Relaxed structures: SnC2O4

In SnC2O4, every Sn atom was replaced by Si, Ge or Pb. Each began in the structure of SnC2O4, and the atoms and the lattice relaxed within its symmetry.

SnC2O4 (C2/c), relaxed in LDA (CP2K):
{"group": "C2/c", "cell": {"a": 10.178, "b": 5.305, "c": 7.911, "beta": 124.15}, "sites": [["C", "8f", 0.197, 0.3022, 0.5312], ["O", "8f", 0.0654, 0.192, 0.4603], ["O", "8f", 0.2446, 0.4893, 0.6466], ["Sn", "4e", 0, 0.1379, 0.75]]}

SiC2O4 (C2/c), unstable to distortion according to a learned potential, relaxed in rVV10 (our DFT code):
{"group": "C2/c", "cell": {"a": 10.692, "b": 4.97, "c": 8.712, "beta": 127.33}, "sites": [["C", "8f", 0.0794, 0.45, 0.031], ["O", "8f", 0.126, 0.4509, 0.4364], ["O", "8f", 0.1503, 0.2844, 0.1662], ["Si", "4e", 0, 0.1909, 0.25]]}

GeC2O4 (C2/c), relaxed in rVV10 (our DFT code):
{"group": "C2/c", "cell": {"a": 10.304, "b": 5.244, "c": 8.169, "beta": 124.65}, "sites": [["C", "8f", 0.1971, 0.3053, 0.5303], ["Ge", "4e", 0, 0.0908, 0.75], ["O", "8f", 0.0609, 0.203, 0.4513], ["O", "8f", 0.2498, 0.0131, 0.3485]]}

GeC2O4 (C2/c), relaxed in LDA (CP2K):
{"group": "C2/c", "cell": {"a": 10.026, "b": 5.13, "c": 7.987, "beta": 124.36}, "sites": [["C", "8f", 0.1976, 0.3032, 0.5323], ["Ge", "4e", 0, 0.0863, 0.75], ["O", "8f", 0.0581, 0.2023, 0.4494], ["O", "8f", 0.2457, 0.0195, 0.3392]]}

PbC2O4 (C2/c), relaxed in rVV10 (our DFT code):
{"group": "C2/c", "cell": {"a": 10.625, "b": 5.527, "c": 7.747, "beta": 124.06}, "sites": [["C", "8f", 0.1943, 0.3114, 0.522], ["O", "8f", 0.0746, 0.195, 0.4707], ["O", "8f", 0.2275, 0.4802, 0.103], ["Pb", "4e", 0, 0.1769, 0.75]]}

PbC2O4 (C2/c), held on the lattice of SnC2O4, relaxed in r2SCAN+rVV10 (our DFT code):
{"group": "C2/c", "cell": {"a": 10.261, "b": 5.422, "c": 8.166, "beta": 124.77}, "sites": [["C", "8f", 0.1935, 0.3041, 0.5254], ["O", "8f", 0.0679, 0.1868, 0.4645], ["O", "8f", 0.2327, 0.4984, 0.1216], ["Pb", "4e", 0, 0.1675, 0.75]]}

PbC2O4 (C2/c), held on the lattice of SnC2O4, relaxed in rVV10 (our DFT code):
{"group": "C2/c", "cell": {"a": 10.408, "b": 5.429, "c": 8.051, "beta": 123.99}, "sites": [["C", "8f", 0.1936, 0.3084, 0.5239], ["O", "8f", 0.0698, 0.1912, 0.4671], ["O", "8f", 0.2297, 0.4863, 0.1133], ["Pb", "4e", 0, 0.178, 0.75]]}
